Relaxed structures: Cd2V2O7

In Cd2V2O7, a fraction x of the Cd atoms was replaced by Zn. Every composition used one cell of 11 atoms with 2 of these sites, and the atoms and the lattice relaxed.

Cd2V2O7 (C2/m), relaxed in PBEsol (VASP):
{"group": "C2/m", "cell": {"a": 6.986, "b": 9.056, "c": 5.014, "beta": 103.0}, "sites": [["Cd", "4h", 0, 0.3068, 0.5], ["O", "2a", 0, 0, 0], ["O", "4i", 0.1021, 0.5, 0.7891], ["O", "8j", 0.2368, 0.1558, 0.7198], ["V", "4i", 0.228, 0, 0.9073]]}

Cd2V2O7 (C2/m), relaxed in LDA (CP2K):
{"group": "C2/m", "cell": {"a": 6.914, "b": 8.926, "c": 4.972, "beta": 102.59}, "sites": [["Cd", "4h", 0, 0.3046, 0.5], ["O", "2a", 0, 0, 0], ["O", "4i", 0.1003, 0.5, 0.7872], ["O", "8j", 0.2398, 0.1575, 0.7228], ["V", "4i", 0.2304, 0, 0.9097]]}

ZnCdV2O7 (C2), relaxed in PBEsol (VASP):
{"group": "C2", "cell": {"a": 6.769, "b": 8.719, "c": 4.953, "beta": 102.96}, "sites": [["Cd", "2b", 0, 0.2975, 0.5], ["O", "2a", 0, 0.0402, 0], ["O", "4c", 0.0966, 0.4965, 0.783], ["O", "4c", 0.2047, 0.8351, 0.7307], ["O", "4c", 0.2405, 0.6555, 0.302], ["V", "4c", 0.2305, 0.0029, 0.9055], ["Zn", "2b", 0, 0.6823, 0.5]]}

ZnCdV2O7 (C2), relaxed in LDA (CP2K):
{"group": "C2", "cell": {"a": 6.682, "b": 8.605, "c": 4.907, "beta": 102.5}, "sites": [["Cd", "2b", 0, 0.2946, 0.5], ["O", "2a", 0, 0.0421, 0], ["O", "4c", 0.0945, 0.4959, 0.781], ["O", "4c", 0.2054, 0.8338, 0.7325], ["O", "4c", 0.2369, 0.6573, 0.2995], ["V", "4c", 0.2331, 0.0028, 0.9074], ["Zn", "2b", 0, 0.6837, 0.5]]}

Zn2V2O7 (C2/m), unstable to distortion according to a learned potential, relaxed in PBEsol (VASP):
{"group": "C2/m", "cell": {"a": 6.425, "b": 8.508, "c": 4.988, "beta": 104.03}, "sites": [["O", "2a", 0, 0, 0], ["O", "4i", 0.0736, 0.5, 0.7769], ["O", "8j", 0.2234, 0.1677, 0.7078], ["V", "4i", 0.2415, 0, 0.8976], ["Zn", "4h", 0, 0.3146, 0.5]]}

Zn2V2O7 (C2/m), unstable to distortion according to a learned potential, relaxed in LDA (CP2K):
{"group": "C2/m", "cell": {"a": 6.327, "b": 8.417, "c": 4.939, "beta": 103.5}, "sites": [["O", "2a", 0, 0, 0], ["O", "4i", 0.0716, 0.5, 0.776], ["O", "8j", 0.2253, 0.1693, 0.7086], ["V", "4i", 0.2446, 0, 0.8975], ["Zn", "4h", 0, 0.3134, 0.5]]}
